Relaxed structures: Hf2TiS6

Sheets with different numbers of layers were taken from layered Hf2TiS6, stacked as in the bulk. Each sheet stands free in vacuum, and its atoms and in-plane lattice relaxed.

Hf2TiS6 (C2/m), relaxed in PBE+D3(BJ) (VASP):
{"group": "C2/m", "cell": {"a": 12.916, "b": 3.531, "c": 8.346, "beta": 104.83}, "sites": [["Hf", "4i", 0.1656, 0.5, 0.3278], ["S", "4i", 0.0229, 0, 0.298], ["S", "4i", 0.1341, 0.5, 0.0188], ["S", "4i", 0.1909, 0.5, 0.6408], ["Ti", "2a", 0, 0, 0]]}

A sheet of Hf2TiS6 (C2/m), 1 layer, relaxed in PBE+D3(BJ) (VASP):
9
Lattice="3.5415 0 0 -1.7708 9.1809 0 0 0 15.9493" pbc="T T F"
S 0 1.964 6.54
S 1.771 5.09 6.495
S 0 8.247 6.558
Ti 0 0 7.975
Hf 1.771 3.022 7.997
Hf 0 6.159 7.952
S 1.771 0.934 9.392
S 1.771 7.217 9.409
S 0 4.091 9.455

A sheet of Hf2TiS6 (C2/m), 2 layers, relaxed in PBE+D3(BJ) (VASP):
18
Lattice="3.536 0 0 -1.768 9.1652 0 0 0 21.6451" pbc="T T F"
S 0 1.951 6.525
S 1.768 5.085 6.47
S 0 8.244 6.556
Hf 0 6.15 7.929
Hf 1.768 3.016 7.971
Ti 1.768 9.161 7.991
S 1.768 0.945 9.393
S 0 4.086 9.427
S 1.768 7.195 9.398
S 1.768 5.024 12.247
S 0 8.133 12.219
S 0 2.108 12.252
Hf 0 0.038 13.674
Ti 1.768 3.058 13.654
Hf 0 6.069 13.716
S 1.768 1.102 15.12
S 0 3.975 15.089
S 1.768 7.134 15.175
